Relaxed structures: Ta3Co

In Ta3Co, one Ta atom in 24 was replaced by Ti or Mn. All runs used one cell of 32 atoms, in which the atoms and the lattice relaxed.

Ta3Co (Pm-3n), relaxed in r2SCAN:
{"group": "Pm-3n", "cell": {"a": 5.05}, "sites": [["Co", "2a", 0, 0, 0], ["Ta", "6d", 0, 0.25, 0.5]]}

Ta3Co (Pm-3n), relaxed in PBEsol:
{"group": "Pm-3n", "cell": {"a": 5.024}, "sites": [["Co", "2a", 0, 0, 0], ["Ta", "6d", 0, 0.25, 0.5]]}

Ti substituting for Ta in Ta3Co (Pm-3n), 1 in 24, relaxed in r2SCAN:
{"group": "I-4m2", "cell": {"a": 10.1, "c": 10.058}, "sites": [["Co", "8i", 0, 0.2495, 0.8753], ["Co", "8i", 0, 0.2497, 0.3752], ["Ta", "2a", 0, 0, 0], ["Ta", "2b", 0, 0, 0.5], ["Ta", "2c", 0, 0.5, 0.25], ["Ta", "4e", 0, 0, 0.2498], ["Ta", "4f", 0, 0.5, 0.5033], ["Ta", "16j", 0.1249, 0.2504, 0.6254], ["Ta", "16j", 0.1251, 0.2505, 0.125], ["Ti", "2d", 0, 0.5, 0.75]]}

Ti substituting for Ta in Ta3Co (Pm-3n), 1 in 24, relaxed in PBEsol:
{"group": "I-4m2", "cell": {"a": 10.047, "c": 10.001}, "sites": [["Co", "8i", 0, 0.2495, 0.8752], ["Co", "8i", 0, 0.2497, 0.3752], ["Ta", "2a", 0, 0, 0], ["Ta", "2b", 0, 0, 0.5], ["Ta", "2c", 0, 0.5, 0.25], ["Ta", "4e", 0, 0, 0.2498], ["Ta", "4f", 0, 0.5, 0.5037], ["Ta", "16j", 0.1249, 0.2504, 0.6254], ["Ta", "16j", 0.125, 0.2506, 0.125], ["Ti", "2d", 0, 0.5, 0.75]]}

Mn substituting for Ta in Ta3Co (Pm-3n), 1 in 24, spin-polarized, relaxed in r2SCAN (doubtful):
{"group": "I-4m2", "cell": {"a": 10.098, "c": 10.047}, "sites": [["Co", "8i", 0, 0.2498, 0.8754], ["Co", "8i", 0, 0.2507, 0.3763], ["Mn", "2d", 0, 0.5, 0.75], ["Ta", "2a", 0, 0, 0], ["Ta", "2b", 0, 0, 0.5], ["Ta", "2c", 0, 0.5, 0.25], ["Ta", "4e", 0, 0, 0.2503], ["Ta", "4f", 0, 0.5, 0.5072], ["Ta", "16j", 0.1247, 0.2521, 0.6261], ["Ta", "16j", 0.1253, 0.2513, 0.1252]]}

Mn substituting for Ta in Ta3Co (Pm-3n), 1 in 24, spin-polarized, relaxed in PBEsol:
{"group": "I-4m2", "cell": {"a": 10.022, "c": 9.963}, "sites": [["Co", "8i", 0, 0.2507, 0.3761], ["Co", "8i", 0, 0.2513, 0.8756], ["Mn", "2d", 0, 0.5, 0.75], ["Ta", "2a", 0, 0, 0], ["Ta", "2b", 0, 0, 0.5], ["Ta", "2c", 0, 0.5, 0.25], ["Ta", "4e", 0, 0, 0.2504], ["Ta", "4f", 0, 0.5, 0.5118], ["Ta", "16j", 0.1248, 0.2526, 0.6262], ["Ta", "16j", 0.1252, 0.2518, 0.1253]]}
